Tetragonal GdTl9S6 from first principles

The starting structure is that of CeTl9Te6 (I4/m), with Ce replaced by Gd, and Te replaced by S.

Method
VASP relaxed the atoms and the lattice in PBE+U, with PBE PAW potentials (S, Gd, Tl_d), a 520 eV cutoff, Gaussian smearing of 0.05 eV, U = 6 eV on Gd f and 4×4×4 k-points along the computed cell's own vectors. The spins are collinear and spin–orbit coupling is left out, so no moment has an orbital part. An atom's moment is the part within a sphere round it, so the atoms' moments needn't add up to the cell's.

Computing times, on virtual CPUs of a shared Intel Xeon server
Method | k-points | Work | Runs | Total CPU time
PBE+U (VASP) | 4×4×4 | 1 cell of 16 atoms, relaxed | 2 | 81 min
A total includes any relaxation, mostly from another method's geometry, and further runs for band edges, spin states, other properties or references, whose cells and meshes can differ.

The PBE+U formation energy is against the pure elements, each relaxed by the same method. It includes the fitted corrections of Wang et al. (2021) that the Materials Project uses: −0.503 eV for each S. In a test on known compounds, such values lay typically 0.05 eV per atom from measured enthalpies, and over 0.18 in one case of ten. It doesn't show whether the crystal is stable against other compounds.

Results
Net spin moment of the 16-atom cell: PBE+U gives 7.00 μB
Formation energy: PBE+U gives −0.755 eV/atom
Volume: PBE+U gives 29.85 Å³ per atom

In PBE+U the state given has parallel spins, and a gap at the computed k-points. Its spins started with sizes of 7 μB on Gd. The crystal was relaxed from a start with parallel spins. No other order was tried, so the true one is left open. The relaxation kept the symmetry of the atoms and their starting spins. Any distortions of under 0.02 Å were then averaged out.

Structure
The crystal is tetragonal (I4/m). Its 16-atom cell in fractional coordinates:
a, b, c = 9.057, 9.057, 9.057 Å; α, β, γ = 125.23°, 125.23°, 81.16°
S 0.202 0.202 0
S 0.798 0.798 0
S 0.8524 0.6941 0.5466
S 0.1476 0.3059 0.4534
S 0.6941 0.1476 0.8417
S 0.3059 0.8524 0.1583
Gd 0 0 0
Tl 0.5 0.5 0
Tl 0.817 0.0171 0.5356
Tl 0.4815 0.2814 0.4644
Tl 0.0171 0.4815 0.2001
Tl 0.2814 0.817 0.7999
Tl 0.183 0.9829 0.4644
Tl 0.5185 0.7186 0.5356
Tl 0.9829 0.5185 0.7999
Tl 0.7186 0.183 0.2001

Spin moments in μB, in the same order of atoms:
PBE+U: −0.01 −0.01 −0.01 −0.01 −0.01 −0.01 6.86 0.00 0.00 0.00 0.00 0.00 0.00 0.00 0.00 0.00